Relaxed structures: Si2AsP

The amount of Ge in a sheet of Si2AsP was varied, by putting it in place of one As atom (site 2 of 3) in cells of 36 and 24 atoms. In each cell the atoms and the in-plane lattice relaxed.

Ge substituting for As (site 2 of 3) in a sheet of Si2AsP, 11.1% Ge, relaxed in PBE (GPAW) (doubtful: the k-mesh, or the interpolation on it, may be too coarse):
36
Lattice="-11.2841 3.492 0 1.8147 -10.5528 0 0 0 17.8267" pbc="T T F"
P -7.097 -6.653 6.589
P -7.664 -3.126 6.575
P -8.268 0.387 6.575
Ge -0.036 -5.439 6.835
As 0.61 -8.888 7.091
As -0.579 -1.971 7.091
As -4.717 -0.811 7.149
As -3.5 -7.84 7.163
As -4.103 -4.333 7.163
Si -8.353 -5.036 7.621
Si -9.008 -1.549 7.573
Si -9.555 1.956 7.621
Si -5.217 -6.33 7.846
Si -5.811 -2.813 7.846
Si -6.417 0.711 7.846
Si -0.079 -7.165 8.709
Si -0.653 -3.826 8.709
Si -1.267 -0.218 8.672
Si -2.318 -7.637 9.282
Si -2.921 -4.129 9.282
Si -3.527 -0.607 9.26
Si -9.059 -1.558 9.936
Si -8.478 -5.064 9.97
Si -9.683 1.941 9.97
Si -5.253 -6.336 10.198
Si -5.842 -2.809 10.198
Si -6.444 0.696 10.198
P -9.463 -7.06 10.564
P -10.067 -3.524 10.592
P -10.666 -0.041 10.592
P -3.061 -5.959 10.67
P -3.643 -2.431 10.657
P -4.246 1.075 10.657
As -6.567 -4.745 11.393
As -7.169 -1.233 11.394
As -7.775 2.279 11.393

Ge substituting for As (site 2 of 3) in a sheet of Si2AsP, 16.7% Ge, relaxed in PBE (GPAW) (doubtful: the k-mesh, or the interpolation on it, may be too coarse):
24
Lattice="10.6219 0.0122 0 -1.2122 7.049 0 0 0 17.8267" pbc="T T F"
P 2.374 0.41 6.583
P 1.767 3.929 6.585
Ge 9.348 1.606 6.851
As 8.805 5.143 7.107
As 5.33 2.733 7.162
As 4.735 6.255 7.165
Si 1.05 1.993 7.592
Si 0.504 5.53 7.62
Si 4.238 0.726 7.847
Si 3.627 4.255 7.85
Si 8.783 3.252 8.682
Si 8.156 6.919 8.681
Si 6.51 2.938 9.28
Si 5.906 6.457 9.282
Si 1.004 1.986 9.951
Si 0.38 5.508 9.971
Si 4.208 0.725 10.199
Si 3.602 4.248 10.202
P 0.006 0.007 10.587
P -0.598 3.52 10.586
P 6.405 1.103 10.665
P 5.798 4.627 10.67
As 2.899 2.312 11.402
As 2.288 5.838 11.4
